Relaxed structures: PtN2O2

In PtN2O2, one Pt atom in 7 was replaced by Co, Ni or Au. All runs used one cell of 35 atoms, in which the atoms and the lattice relaxed.

PtN2O2 (R-3m), relaxed in r2SCAN+rVV10 (our DFT code) (doubtful):
{"group": "R-3m", "cell": {"a": 3.134, "c": 23.611}, "sites": [["N", "6c", 0, 0, 0.4768], ["O", "6c", 0, 0, 0.2942], ["Pt", "3a", 0, 0, 0]]}

PtN2O2 (R-3m), relaxed in rVV10 (our DFT code):
{"group": "R-3m", "cell": {"a": 3.201, "c": 23.387}, "sites": [["N", "6c", 0, 0, 0.4764], ["O", "6c", 0, 0, 0.2932], ["Pt", "3a", 0, 0, 0]]}

Ni substituting for Pt in PtN2O2 (R-3m), 1 in 7, relaxed in rVV10 (our DFT code):
{"group": "R-3", "cell": {"a": 8.364, "c": 23.618}, "sites": [["N", "6c", 0, 0, 0.4766], ["N", "18f", 0.0443, 0.2374, 0.1926], ["N", "18f", 0.0485, 0.2393, 0.1459], ["Ni", "3a", 0, 0, 0], ["O", "6c", 0, 0, 0.2943], ["O", "18f", 0.046, 0.2269, 0.9609], ["O", "18f", 0.0471, 0.2384, 0.3738], ["Pt", "18f", 0.0503, 0.2422, 0.6664]]}

Ni substituting for Pt in PtN2O2 (R-3m), 1 in 7, relaxed in vdW-DF3-opt2 (Quantum ESPRESSO):
{"group": "R-3", "cell": {"a": 8.258, "c": 23.734}, "sites": [["N", "6c", 0, 0, 0.4767], ["N", "18f", 0.0428, 0.8061, 0.193], ["N", "18f", 0.0504, 0.8104, 0.1464], ["Ni", "3a", 0, 0, 0], ["O", "6c", 0, 0, 0.295], ["O", "18f", 0.0462, 0.8194, 0.9615], ["O", "18f", 0.0472, 0.8087, 0.3732], ["Pt", "18f", 0.0502, 0.8081, 0.6662]]}

Ni substituting for Pt in PtN2O2 (R-3m), 1 in 7, relaxed in r2SCAN+rVV10 (our DFT code, second run):
{"group": "R-3", "cell": {"a": 8.181, "c": 23.833}, "sites": [["N", "6c", 0, 0, 0.4771], ["N", "18f", 0.0427, 0.8057, 0.1933], ["N", "18f", 0.0496, 0.8096, 0.1475], ["Ni", "3a", 0, 0, 0], ["O", "6c", 0, 0, 0.2952], ["O", "18f", 0.046, 0.8201, 0.9617], ["O", "18f", 0.0472, 0.8089, 0.3728], ["Pt", "18f", 0.0502, 0.8079, 0.6663]]}

Au substituting for Pt in PtN2O2 (R-3m), 1 in 7, spin-polarized, relaxed in r2SCAN+rVV10 (our DFT code) (doubtful):
{"group": "R-3", "cell": {"a": 8.343, "c": 23.588}, "sites": [["Au", "3a", 0, 0, 0], ["N", "6c", 0, 0, 0.4768], ["N", "18f", 0.0465, 0.8093, 0.1416], ["N", "18f", 0.0498, 0.8114, 0.1879], ["O", "6c", 0, 0, 0.2942], ["O", "18f", 0.048, 0.8095, 0.3723], ["O", "18f", 0.0492, 0.8019, 0.9605], ["Pt", "18f", 0.0467, 0.8103, 0.6667]]}
